Relaxed structures: Cs3CuF6

In Cs3CuF6, one F atom in 18 (site 3 of 3) was replaced by O or Cl. All runs used one cell of 30 atoms, in which the atoms and the lattice relaxed.

Cs3CuF6 (P-1), spin-polarized, relaxed in PBEsol:
{"group": "P-1", "cell": {"a": 6.438, "b": 6.456, "c": 6.627, "alpha": 61.73, "beta": 61.43, "gamma": 60.94}, "sites": [["Cs", "1a", 0, 0, 0], ["Cs", "2i", 0.2452, 0.2536, 0.261], ["Cu", "1h", 0.5, 0.5, 0.5], ["F", "2i", 0.2547, 0.716, 0.3378], ["F", "2i", 0.294, 0.6437, 0.7571], ["F", "2i", 0.3379, 0.2553, 0.6671]]}

Cl substituting for F (site 3 of 3) in Cs3CuF6 (P-1), 1 in 18, spin-polarized, relaxed in PBEsol:
30
Lattice="0.0931 4.1124 -5.4187 -0.0557 -7.6767 -5.1718 -10.0231 -6.1578 0.1787" pbc="T T T"
Cs -6.942 -7.794 -9.236
F -4.541 -4.962 -9.196
F -1.882 -4.443 -9.035
F -9.877 -7.634 -8.76
Cu -3.144 -5.486 -8.021
Cu -0.003 0.129 -7.918
F -1.733 -5.997 -6.856
F -3.533 -3.975 -6.913
F -0.15 1.704 -6.857
Cl -4.631 -6.796 -6.847
F -1.263 -0.755 -6.751
F -8.571 -6.612 -6.634
Cs -0.042 -3.606 -6.629
F -7.04 -10.305 -6.457
Cs -6.616 -3.97 -6.367
Cs -3.327 -1.847 -5.083
Cs -6.88 -7.991 -4.894
Cs -9.89 -5.723 -3.957
F -2.719 0.68 -3.966
F -6.396 -5.423 -3.818
Cs -3.336 -5.855 -3.724
F -8.096 -3.324 -3.657
F -1.547 -3.406 -3.601
F -8.861 -9.278 -3.474
F -5.442 -2.911 -3.526
Cu -6.675 -4.019 -2.551
F -7.902 -5.148 -1.596
F -5.244 -4.692 -1.459
Cs -3.328 -2.332 -1.195
Cs -0.03 0.046 -0.214
